Relaxed structures: Mo2O3

In Mo2O3, a fraction x of the Mo atoms was replaced by W. Every composition used one cell of 10 atoms with 4 of these sites, and the atoms and the lattice relaxed.

Mo3WO6 (R3), relaxed in PBEsol (VASP):
{"group": "R3", "cell": {"a": 4.63, "c": 16.778}, "sites": [["Mo", "3a", 0, 0, 0.1636], ["Mo", "3a", 0, 0, 0.3366], ["Mo", "3a", 0, 0, 0.8368], ["O", "9b", 0.0011, 0.3366, 0.4166], ["O", "9b", 0.0014, 0.6705, 0.5832], ["W", "3a", 0, 0, 0.6634]]}

MoWO3 (R3c), relaxed in PBEsol (VASP):
{"group": "R3c", "cell": {"a": 4.624, "c": 16.906}, "sites": [["Mo", "6a", 0, 0, 0.3368], ["O", "18b", 0.0046, 0.335, 0.7499], ["W", "6a", 0, 0, 0.1636]]}

MoW3O6 (R3), relaxed in PBEsol (VASP):
{"group": "R3", "cell": {"a": 4.616, "c": 17.046}, "sites": [["Mo", "3a", 0, 0, 0.1634], ["O", "9b", 0.002, 0.667, 0.5832], ["O", "9b", 0.0051, 0.3355, 0.4169], ["W", "3a", 0, 0, 0.3364], ["W", "3a", 0, 0, 0.6633], ["W", "3a", 0, 0, 0.8365]]}

W2O3 (R-3c), relaxed in r2SCAN (VASP):
{"group": "R-3c", "cell": {"a": 4.616, "c": 17.347}, "sites": [["O", "18e", 0, 0.3304, 0.75], ["W", "12c", 0, 0, 0.1633]]}

W2O3 (R-3c), relaxed in PBEsol (VASP):
{"group": "R-3c", "cell": {"a": 4.609, "c": 17.188}, "sites": [["O", "18e", 0, 0.3311, 0.75], ["W", "12c", 0, 0, 0.1634]]}
